Computed properties of SrPb2Se3 (P-3m1)

The starting structure is a calculated one from the Open Quantum Materials Database.

Method
We optimised the atoms and lattice with plane-wave r2SCAN in VASP, keeping the symmetry. We then ran the hybrid HSE06 (VASP) on the result.

Computing times, on virtual CPUs of a shared Intel Xeon server
Method | k-points | One run
r2SCAN (VASP) | 6×6×2 | not given
TASK (GPAW) | 6×6×2 | 2.1 min on 2 CPUs
SCAN+rVV10 (VASP) | 6×6×2 | not given
HSE06 (VASP) | 4×4×1 | not given
PBE0-1/3 (VASP) | 4×4×1 | not given
One run is the wall time to compute the 6-atom cell from scratch, at fixed geometry with those k-points, plus any analysis of its bands, orbitals and charges, which differs between methods.

Spin-orbit coupling is left out of the properties listed below, though the crystal holds Pb. For the thermal conductivity, force constants were fitted to randomly displaced supercells, with k-meshes of their own, for the phonons' Boltzmann equation with three-phonon, four-phonon and isotope scattering. The crystal is perfect, ordered and at its 0 K volume, and conduction and scattering by electrons are left out. With r2SCAN or PBEsol, half of about 90 measured crystals came within a fifth and nine in ten within a factor of 2, not counting the softest and most anharmonic, for which no value is given. Heat that tunnels between modes is added, by Wigner's formula. Where no program gave Born charges under r2SCAN, PBEsol's were used, which in eleven tests changed a value by up to 4%. Where vibrations are sensitive to thermal motion, as here, PBEsol has typically come out a sixth too low. A learned potential lacks long-range dipole forces, and is typically 10 to 25% from DFT.

Properties
Property | Method and value
Band gap (eV) | r2SCAN gives 1.36, HSE06 gives 1.57
Formation energy (eV/atom) | r2SCAN gives −1.234
Volume per atom (Å³) | r2SCAN gives 30.11
Mean lattice thermal conductivity at 300 K (W/(m K)) | r2SCAN gives 1.01

In r2SCAN the gap is direct; the valence edge is mainly Se p; the conduction edge is mainly Pb p and Se s. PBE0-1/3 typically makes a semiconductor's gap 1.1 eV too wide. The hybrid PBE0-1/3 in the program VASP disagrees on the band gap, giving 2.42 eV. TASK in the program GPAW disagrees on the band gap, giving 2.14 eV.

Stability
At 0 K, r2SCAN finds no imaginary vibration at the zone centre.

Structure
{"space_group": "P-3m1 (No. 164)", "abc_angstrom": [4.399, 4.399, 10.783], "angles": [90, 90, 120], "sites": [["Se", "1b", 0, 0, 0.5], ["Se", "2d", 0.6667, 0.3333, 0.1678], ["Sr", "1a", 0, 0, 0], ["Pb", "2d", 0.3333, 0.6667, 0.3353]]}